Relaxed structures: NbWS2Se2

Sheets with different numbers of (100) layers were taken from layered NbWS2Se2, stacked as in the bulk. Indices refer to the conventional cell of the ordered crystal (Cm). On the hexagonal axes of the simpler crystal in which Nb and W aren't told apart, (100) is of the type {0001}. Each sheet stands free in vacuum, and its atoms and in-plane lattice relaxed.

NbWS2Se2 (Cm), relaxed in PBE+D3(BJ) (GPAW):
{"group": "Cm", "cell": {"a": 12.268, "b": 3.291, "c": 5.713, "beta": 99.09}, "sites": [["Nb", "2a", 0.4933, 0, 0.4925], ["S", "2a", 0.3667, 0.5, 0.2834], ["S", "2a", 0.3701, 0, 0.7941], ["Se", "2a", 0.1333, 0.5, 0.8817], ["Se", "2a", 0.1368, 0, 0.3766], ["W", "2a", 0.4938, 0.5, 0.003]]}

NbWS2Se2 (Cm), relaxed in optB88-vdW (CP2K):
{"group": "Cm", "cell": {"a": 12.79, "b": 3.354, "c": 5.822, "beta": 98.88}, "sites": [["Nb", "2a", 0.0068, 0.5, 0.5083], ["S", "2a", 0.1247, 0.5, 0.2025], ["S", "2a", 0.1283, 0, 0.7164], ["Se", "2a", 0.3681, 0.5, 0.6262], ["Se", "2a", 0.3719, 0, 0.119], ["W", "2a", 0.0062, 0, 0.9964]]}

A sheet of NbWS2Se2 (Cm), 1 layer, relaxed in PBE+D3(BJ) (GPAW):
6
Lattice="5.7367 0 0 0 3.3063 0 0 0 16.2717" pbc="T T F"
Se 3.843 0 6.5
Se 0.938 1.653 6.543
W 5.709 0 8.232
Nb 2.901 1.653 8.245
S 0.923 1.653 9.729
S 3.853 0 9.766

A sheet of NbWS2Se2 (Cm), 1 layer, relaxed in optB88-vdW (CP2K):
6
Lattice="5.8251 0 0 0 3.3556 0 0 0 16.2717" pbc="T T F"
Se 3.909 0 6.492
Se 0.946 1.678 6.539
W 5.795 0 8.235
Nb 2.946 1.678 8.247
S 0.93 1.678 9.729
S 3.921 0 9.772

A sheet of NbWS2Se2 (Cm), 2 layers, relaxed in PBE+D3(BJ) (GPAW):
12
Lattice="5.724 0 0 0 3.2994 0 0 0 22.3287" pbc="T T F"
Se 3.833 0 6.481
Se 0.929 1.65 6.526
W 5.694 0 8.221
Nb 2.887 1.65 8.225
S 3.838 0 9.748
S 0.921 1.65 9.712
Se 5.695 0 12.616
Se 2.865 1.65 12.576
Nb 1.931 0 14.317
W 4.726 1.65 14.298
S 5.678 0 15.803
S 2.879 1.65 15.849

A sheet of NbWS2Se2 (Cm), 2 layers, relaxed in optB88-vdW (CP2K):
12
Lattice="5.8241 0 0 0 3.3552 0 0 0 22.3287" pbc="T T F"
Se 3.906 0 6.356
Se 0.94 1.678 6.403
W 5.793 0 8.104
Nb 2.94 1.678 8.109
S 3.915 0 9.635
S 0.929 1.678 9.597
Se 5.787 0 12.73
Se 2.921 1.678 12.685
Nb 1.964 0 14.439
W 4.807 1.678 14.423
S 5.768 0 15.921
S 2.936 1.678 15.97
